Relaxed structures: LaSnO

The outermost plane of La on both faces of a (100) film of LaSnO was replaced by Gd, Er or Lu. The film has 15 atoms in its cell. They relaxed, at the in-plane lattice that an earlier step gave it.

A (100) film of LaSnO, about 10 Å thick (on the ordered crystal's own axes), relaxed in PBEsol (VASP):
15
Lattice="4.0425 0 0 0 8.3189 0 0 0 21.0762" pbc="T T F"
O 2.021 8.067 6.475
La 0 7.096 6.572
Sn 0 3.648 7.043
La 2.021 1.181 8.445
O 0 8.29 8.47
Sn 2.021 4.975 8.701
O 2.021 0.086 10.538
Sn 0 3.47 10.538
La 0 7.146 10.538
Sn 2.021 4.975 12.375
La 2.021 1.181 12.632
O 0 8.29 12.607
Sn 0 3.648 14.033
La 0 7.096 14.504
O 2.021 8.067 14.601

A (100) film of LaSnO, about 10 Å thick (on the ordered crystal's own axes), relaxed in r2SCAN (our DFT code):
15
Lattice="4.0425 0 0 0 8.3189 0 0 0 21.0762" pbc="T T F"
O 2.021 8.097 6.395
La 0 7.117 6.49
Sn 0 3.633 6.954
La 2.021 1.181 8.422
O 0 8.272 8.437
Sn 2.021 4.946 8.61
O 2.021 0.079 10.538
Sn 0 3.515 10.538
La 0 7.128 10.538
Sn 2.021 4.946 12.466
O 0 8.272 12.64
La 2.021 1.181 12.655
Sn 0 3.633 14.123
La 0 7.117 14.586
O 2.021 8.097 14.681

A (100) film of LaSnO, about 10 Å thick (on the ordered crystal's own axes), with Gd for the outermost La, spin-polarized, relaxed in PBEsol (VASP):
15
Lattice="4.0425 0 0 0 8.3189 0 0 0 21.1293" pbc="T T F"
O 2.021 7.935 6.547
Gd 0 7.073 6.731
Sn 0 3.729 7.07
La 2.021 1.171 8.43
O 0 8.303 8.492
Sn 2.021 5.014 8.767
O 2.021 0.126 10.565
Sn 0 3.466 10.565
La 0 7.172 10.565
Sn 2.021 5.014 12.362
O 0 8.303 12.638
La 2.021 1.171 12.699
Sn 0 3.729 14.06
Gd 0 7.073 14.398
O 2.021 7.935 14.582

A (100) film of LaSnO, about 10 Å thick (on the ordered crystal's own axes), with Gd for the outermost La, spin-polarized, relaxed in r2SCAN (our DFT code):
15
Lattice="4.0425 0 0 0 8.3189 0 0 0 21.1293" pbc="T T F"
O 2.021 7.953 6.472
Gd 0 7.089 6.665
Sn 0 3.723 6.987
La 2.021 1.178 8.407
O 0 8.285 8.458
Sn 2.021 4.987 8.694
O 2.021 0.126 10.565
Sn 0 3.502 10.565
La 0 7.158 10.565
Sn 2.021 4.987 12.435
La 2.021 1.178 12.722
O 0 8.285 12.671
Sn 0 3.723 14.142
Gd 0 7.089 14.464
O 2.021 7.953 14.657

A (100) film of LaSnO, about 10 Å thick (on the ordered crystal's own axes), with Lu for the outermost La, relaxed in PBEsol (VASP):
15
Lattice="4.0425 0 0 0 8.3189 0 0 0 21.1293" pbc="T T F"
O 2.021 7.816 6.586
Lu 0 7.06 6.821
Sn 0 3.804 7.065
La 2.021 1.17 8.406
O 0 8.313 8.48
Sn 2.021 5.039 8.818
O 2.021 0.163 10.565
Sn 0 3.454 10.565
La 0 7.193 10.565
Sn 2.021 5.039 12.311
O 0 8.313 12.649
La 2.021 1.17 12.723
Sn 0 3.804 14.064
Lu 0 7.06 14.308
O 2.021 7.816 14.543

A (100) film of LaSnO, about 10 Å thick (on the ordered crystal's own axes), with Lu for the outermost La, relaxed in r2SCAN (our DFT code):
15
Lattice="4.0425 0 0 0 8.3189 0 0 0 21.1293" pbc="T T F"
O 2.021 7.821 6.516
Lu 0 7.078 6.758
Sn 0 3.803 6.997
La 2.021 1.177 8.382
O 0 8.294 8.442
Sn 2.021 5.019 8.757
O 2.021 0.166 10.565
Sn 0 3.482 10.565
La 0 7.182 10.565
Sn 2.021 5.019 12.372
La 2.021 1.177 12.747
O 0 8.294 12.687
Sn 0 3.803 14.132
Lu 0 7.078 14.371
O 2.021 7.821 14.613
